Relaxed structures: CaO2

In CaO2, every O atom was replaced by S or Se. Each began in the structure of CaO2, and the atoms and the lattice relaxed within its symmetry.

CaO2 (Pna21), relaxed in HSE06 (VASP):
{"group": "Pna2_1", "cell": {"a": 7.098, "b": 3.6, "c": 5.899}, "sites": [["Ca", "4a", 0.1269, 0.1534, 0.9998], ["O", "4a", 0.0799, 0.3476, 0.3956], ["O", "4a", 0.1655, 0.1578, 0.592]]}

CaO2 (Pna21), relaxed in PBEsol (VASP):
{"group": "Pna2_1", "cell": {"a": 7.015, "b": 3.576, "c": 5.87}, "sites": [["Ca", "4a", 0.1259, 0.1535, 0.0001], ["O", "4a", 0.0814, 0.3509, 0.3929], ["O", "4a", 0.1664, 0.1581, 0.5944]]}

CaO2 (Pna21), relaxed in r2SCAN (VASP):
{"group": "Pna2_1", "cell": {"a": 7.063, "b": 3.593, "c": 5.917}, "sites": [["Ca", "4a", 0.1264, 0.1539, 0.0001], ["O", "4a", 0.0806, 0.35, 0.3926], ["O", "4a", 0.1656, 0.159, 0.5948]]}

CaO2 (Pna21), relaxed in OFR2 (VASP):
{"group": "Pna2_1", "cell": {"a": 7.008, "b": 3.572, "c": 5.882}, "sites": [["Ca", "4a", 0.1258, 0.1528, 0.0004], ["O", "4a", 0.0807, 0.3526, 0.3911], ["O", "4a", 0.1668, 0.1581, 0.5959]]}

CaS2 (Pna21), relaxed in PBEsol (VASP):
{"group": "Pna2_1", "cell": {"a": 8.315, "b": 4.346, "c": 7.239}, "sites": [["Ca", "4a", 0.1106, 0.1353, 0.0007], ["S", "4a", 0.0866, 0.3739, 0.3786], ["S", "4a", 0.1929, 0.1419, 0.6081]]}

CaS2 (Pna21), relaxed in r2SCAN (VASP):
{"group": "Pna2_1", "cell": {"a": 8.532, "b": 4.362, "c": 7.334}, "sites": [["Ca", "4a", 0.116, 0.1367, 0.001], ["S", "4a", 0.0802, 0.3703, 0.3812], ["S", "4a", 0.1866, 0.1457, 0.6051]]}

CaS2 (Pna21), relaxed in OFR2 (VASP):
{"group": "Pna2_1", "cell": {"a": 8.381, "b": 4.328, "c": 7.259}, "sites": [["Ca", "4a", 0.1139, 0.1352, 0.0012], ["S", "4a", 0.0818, 0.3734, 0.3787], ["S", "4a", 0.1895, 0.143, 0.6075]]}

CaSe2 (Pna21), relaxed in HSE06 (VASP):
{"group": "Pna2_1", "cell": {"a": 8.895, "b": 4.577, "c": 7.797}, "sites": [["Ca", "4a", 0.109, 0.1298, 0.0006], ["Se", "4a", 0.0813, 0.379, 0.3728], ["Se", "4a", 0.2, 0.1372, 0.6139]]}

CaSe2 (Pna21), relaxed in PBEsol (VASP):
{"group": "Pna2_1", "cell": {"a": 8.594, "b": 4.608, "c": 7.661}, "sites": [["Ca", "4a", 0.1018, 0.1267, 0.0005], ["Se", "4a", 0.0846, 0.3858, 0.3668], ["Se", "4a", 0.2111, 0.1304, 0.6201]]}

CaSe2 (Pna21), relaxed in r2SCAN (VASP):
{"group": "Pna2_1", "cell": {"a": 8.84, "b": 4.594, "c": 7.79}, "sites": [["Ca", "4a", 0.1072, 0.1292, 0.0006], ["Se", "4a", 0.0822, 0.3808, 0.3707], ["Se", "4a", 0.2028, 0.1354, 0.6161]]}

CaSe2 (Pna21), relaxed in OFR2 (VASP):
{"group": "Pna2_1", "cell": {"a": 8.669, "b": 4.567, "c": 7.677}, "sites": [["Ca", "4a", 0.1048, 0.1274, 0.0006], ["Se", "4a", 0.0822, 0.3838, 0.3679], ["Se", "4a", 0.2069, 0.1324, 0.6188]]}
